Relaxed structures: CrGaS2Br2

Sheets with different numbers of (001) layers were taken from layered CrGaS2Br2, stacked as in the bulk. Indices refer to the conventional cell of the ordered crystal (Pmm2). Each sheet stands free in vacuum, and its atoms and in-plane lattice relaxed.

CrGaS2Br2 (Pmm2), spin-polarized, relaxed in LDA (CP2K):
{"group": "Pmm2", "cell": {"a": 3.497, "b": 4.726, "c": 7.834}, "sites": [["Br", "1a", 0, 0, 0.6385], ["Br", "1d", 0.5, 0.5, 0.3525], ["Cr", "1b", 0, 0.5, 0.129], ["Ga", "1c", 0.5, 0, 0.87], ["S", "1a", 0, 0, 0.0809], ["S", "1d", 0.5, 0.5, 0.9292]]}

A sheet of CrGaS2Br2 (Pmm2), 1 layer, spin-polarized, relaxed in LDA (CP2K):
6
Lattice="4.7172 0 0 0 3.4872 0 0 0 18.6554" pbc="T T F"
Br 2.359 1.744 6.524
Cr 2.359 0 8.278
S 0 0 8.662
S 2.359 1.744 9.846
Ga 0 1.744 10.318
Br 0 0 12.133

A sheet of CrGaS2Br2 (Pmm2), 2 layers, spin-polarized, relaxed in LDA (CP2K):
12
Lattice="4.7217 0 0 0 3.4919 0 0 0 26.6203" pbc="T T F"
Br 2.361 1.746 6.588
Cr 2.361 0 8.341
S 0 0 8.723
S 2.361 1.746 9.908
Ga 0 1.746 10.375
Br 0 0 12.19
Br 2.361 1.746 14.434
Cr 2.361 0 16.185
S 0 0 16.565
S 2.361 1.746 17.751
Ga 0 1.746 18.22
Br 0 0 20.034
